Relaxed structures: Er2Ni2Al

In Er2Ni2Al, every Er atom was replaced by Y or La. Each began in the structure of Er2Ni2Al, and the atoms and the lattice relaxed within its symmetry.

Er2Ni2Al (Immm), spin-polarized, relaxed in PBEsol:
{"group": "Immm", "cell": {"a": 4.106, "b": 5.276, "c": 8.242}, "sites": [["Al", "2b", 0, 0.5, 0.5], ["Er", "4i", 0, 0, 0.2973], ["Ni", "4g", 0, 0.2648, 0]]}

Er2Ni2Al (Immm), spin-polarized, relaxed in r2SCAN:
{"group": "Immm", "cell": {"a": 4.154, "b": 5.318, "c": 8.176}, "sites": [["Al", "2b", 0, 0.5, 0.5], ["Er", "4i", 0, 0, 0.2967], ["Ni", "4g", 0, 0.2652, 0]]}

Er2Ni2Al (Immm), spin-polarized, relaxed in HISS:
{"group": "Immm", "cell": {"a": 4.203, "b": 5.357, "c": 8.08}, "sites": [["Al", "2b", 0, 0.5, 0.5], ["Er", "4i", 0, 0, 0.2971], ["Ni", "4g", 0, 0.2601, 0]]}

Er2Ni2Al (Immm), spin-polarized, relaxed in HSE06:
{"group": "Immm", "cell": {"a": 4.205, "b": 5.354, "c": 8.12}, "sites": [["Al", "2b", 0, 0.5, 0.5], ["Er", "4i", 0, 0, 0.2971], ["Ni", "4g", 0, 0.2615, 0]]}

Y2Ni2Al (Immm), relaxed in PBEsol:
{"group": "Immm", "cell": {"a": 4.129, "b": 5.333, "c": 8.26}, "sites": [["Al", "2b", 0, 0.5, 0.5], ["Ni", "4g", 0, 0.2666, 0], ["Y", "4i", 0, 0, 0.2977]]}

Y2Ni2Al (Immm), relaxed in HSE06:
{"group": "Immm", "cell": {"a": 4.221, "b": 5.398, "c": 8.213}, "sites": [["Al", "2b", 0, 0.5, 0.5], ["Ni", "4g", 0, 0.2614, 0], ["Y", "4i", 0, 0, 0.2974]]}

La2Ni2Al (Immm), relaxed in HISS:
{"group": "Immm", "cell": {"a": 4.403, "b": 5.591, "c": 8.525}, "sites": [["Al", "2b", 0, 0.5, 0.5], ["La", "4i", 0, 0, 0.2996], ["Ni", "4g", 0, 0.2445, 0]]}

La2Ni2Al (Immm), relaxed in HSE06:
{"group": "Immm", "cell": {"a": 4.397, "b": 5.572, "c": 8.54}, "sites": [["Al", "2b", 0, 0.5, 0.5], ["La", "4i", 0, 0, 0.2991], ["Ni", "4g", 0, 0.2475, 0]]}

Y2Ni2Al (Immm), held on the lattice of Er2Ni2Al, relaxed in PBEsol:
{"group": "Immm", "cell": {"a": 4.106, "b": 5.276, "c": 8.242}, "sites": [["Al", "2b", 0, 0.5, 0.5], ["Ni", "4g", 0, 0.2661, 0], ["Y", "4i", 0, 0, 0.2978]]}

Y2Ni2Al (Immm), held on the lattice of Er2Ni2Al, relaxed in r2SCAN:
{"group": "Immm", "cell": {"a": 4.154, "b": 5.318, "c": 8.176}, "sites": [["Al", "2b", 0, 0.5, 0.5], ["Ni", "4g", 0, 0.2661, 0], ["Y", "4i", 0, 0, 0.2971]]}

Y2Ni2Al (Immm), held on the lattice of Er2Ni2Al, relaxed in HSE06:
{"group": "Immm", "cell": {"a": 4.205, "b": 5.354, "c": 8.119}, "sites": [["Al", "2b", 0, 0.5, 0.5], ["Ni", "4g", 0, 0.2619, 0], ["Y", "4i", 0, 0, 0.2973]]}
